ZnAl2S2TeSe (P1)

ZnAl2S2TeSe was derived from ZnGa2S2Te2 (P1) by replacing 50% of the Te by Se in an ordered pattern, then replacing Ga by Al.

Method
VASP relaxed the cell in HSE06, with PBE PAW potentials (Al, S, Zn, Se, Te_GW), a 450 eV cutoff, Gaussian smearing of 0.02 eV, 25% exact exchange screened at 0.2 1/Å, and energies, forces and stresses corrected to twice the k-points along each axis by r2SCAN's change. A copy was also relaxed with r2SCAN (VASP).

Computing times, on virtual CPUs of a shared Intel Xeon server
Method | k-points | One run
HSE06 (VASP) | 2×2×2 | 4.4 min on 1 CPU
r2SCAN (VASP) | 5×5×5 | 5.3 min on 2 CPUs
HSE06+BSE (VASP) | 6×6×5 | 44 min on 16 CPUs
One run is the wall time to compute the 7-atom cell from scratch, at fixed geometry with those k-points, plus any analysis of its bands, orbitals and charges, which differs between methods. Semilocal runs correct the energies, forces and stresses of HSE06 (VASP) for a coarse k-mesh, and a single run's time leaves them out. The time of a method with +BSE in its name includes its semilocal bands and screening, but not the run whose gap it borrows.

Spin-orbit coupling is left out of the properties listed below, though the crystal holds Te. The formation energy's elemental references include the S8 molecule. Optical values are for the mean permittivity over polarisations, from direct transitions, broadened by 0.1 eV or more, and lack excitons, local fields and phonons. They have a k-mesh of their own (8×8×8), which can leave them a few per cent off. For HSE06 they come from its own bands, often on a coarser mesh. The onset of absorption is not the band gap. In tests on known crystals, it was typically 23% too low in PBEsol and 8% too low in r2SCAN, but 9% too high with the hybrid HSE06. The HSE06 k-mesh is coarse, which can put its gap about 0.1 eV off.

Structure
{"space_group": "P1 (No. 1)", "abc_angstrom": [5.564, 5.599, 6.556], "angles": [112.98, 112.96, 91.47], "sites": [["S", "1a", 0.3748, 0.8844, 0.2347], ["S", "1a", 0.6145, 0.6614, 0.7437], ["Zn", "1a", 0.005, 0.0104, 0.9936], ["Al", "1a", 0.2781, 0.7898, 0.5038], ["Al", "1a", 0.4883, 0.5415, 0.9861], ["Se", "1a", 0.1289, 0.1558, 0.7292], ["Te", "1a", 0.8651, 0.4033, 0.2768]]}

Properties
Property | HSE06 | r2SCAN
Band gap (eV) | 3.06 | 2.58
Formation energy (eV/atom) | −0.944 | −0.968
Volume per atom (Å³) | 24.18 | 24.20
Onset of strong absorption (10 per μm), in eV | 4.01 | 3.55

In HSE06 the gap is indirect; the valence edge is mainly Te p. The hybrid DD-RSH-CAM in the program VASP has no result, as it needs a permittivity, and no sound one was reached. Excitons were added by the Bethe-Salpeter equation (HSE06+BSE, in VASP), on r2SCAN bands moved rigidly to the gap of HSE06. The equation's k-mesh and limited bands can put its refractive index 5% off, or 10% near the absorption edge. HSE06's gap is often 1 to 3 eV too narrow in a wide-gap crystal, and about 1 eV in a thin film, which puts the excitons too low by as much, and an index up to 15% too high. In HSE06+BSE, the mean refractive index at 589 nm is 2.71.

Stability
At 0 K, the machine-learned potential SevenNet-l3i5 finds no imaginary vibration in a supercell of 56 atoms.